Relaxed structures: TiSnSe4

Biaxial strain was applied to a sheet of TiSnSe4 in its plane. Positive strain is tensile. Only the atoms relaxed in the strained cells.

A sheet of TiSnSe4, relaxed in PBEsol (GPAW):
6
Lattice="6.5188 0 0 0 3.5779 0 0 0 16.1269" pbc="T T F"
Se 2.018 0 6.488
Se 5.519 1.789 6.525
Ti 0 0 8.063
Sn 3.259 1.789 8.063
Se 4.501 0 9.639
Se 1 1.789 9.601

A sheet of TiSnSe4, relaxed in PBE (CP2K):
6
Lattice="6.636 0 0 0 3.6723 0 0 0 16.1269" pbc="T T F"
Se 2.048 0 6.474
Se 5.635 1.836 6.515
Ti 0 0 8.063
Sn 3.318 1.836 8.063
Se 1.001 1.836 9.611
Se 4.588 0 9.653

A sheet of TiSnSe4, +0.8% biaxial strain in its plane, relaxed in PBEsol (GPAW):
6
Lattice="6.5699 0 0 0 3.607 0 0 0 16.1269" pbc="T T F"
Se 2.036 0 6.501
Se 5.565 1.803 6.537
Ti 0 0 8.063
Sn 3.285 1.803 8.063
Se 4.534 0 9.626
Se 1.005 1.803 9.59

A sheet of TiSnSe4, +0.8% biaxial strain in its plane, relaxed in PBE (CP2K):
6
Lattice="6.6889 0 0 0 3.7018 0 0 0 16.1269" pbc="T T F"
Se 2.066 0 6.486
Se 5.684 1.851 6.526
Ti 0 0 8.063
Sn 3.344 1.851 8.063
Se 4.623 0 9.641
Se 1.005 1.851 9.601

A sheet of TiSnSe4, +1.6% biaxial strain in its plane, relaxed in PBEsol (GPAW):
6
Lattice="6.622 0 0 0 3.6356 0 0 0 16.1269" pbc="T T F"
Se 2.053 0 6.514
Se 5.612 1.818 6.548
Ti 0 0 8.063
Sn 3.311 1.818 8.063
Se 4.569 0 9.613
Se 1.01 1.818 9.579

A sheet of TiSnSe4, +1.6% biaxial strain in its plane, relaxed in PBE (CP2K):
6
Lattice="6.742 0 0 0 3.7312 0 0 0 16.1269" pbc="T T F"
Se 2.084 0 6.499
Se 5.732 1.866 6.538
Ti 0 0 8.063
Sn 3.371 1.866 8.063
Se 4.658 0 9.628
Se 1.01 1.866 9.589

A sheet of TiSnSe4, +3.2% biaxial strain in its plane, relaxed in PBEsol (GPAW):
6
Lattice="6.7263 0 0 0 3.6929 0 0 0 16.1269" pbc="T T F"
Se 2.091 0 6.541
Se 5.707 1.846 6.572
Ti 0 0 8.063
Sn 3.363 1.846 8.063
Se 4.636 0 9.586
Se 1.019 1.846 9.554

A sheet of TiSnSe4, +3.2% biaxial strain in its plane, relaxed in PBE (CP2K):
6
Lattice="6.8481 0 0 0 3.7899 0 0 0 16.1269" pbc="T T F"
Se 2.122 0 6.525
Se 5.83 1.895 6.563
Ti 0 0 8.063
Sn 3.424 1.895 8.063
Se 4.727 0 9.602
Se 1.018 1.895 9.564
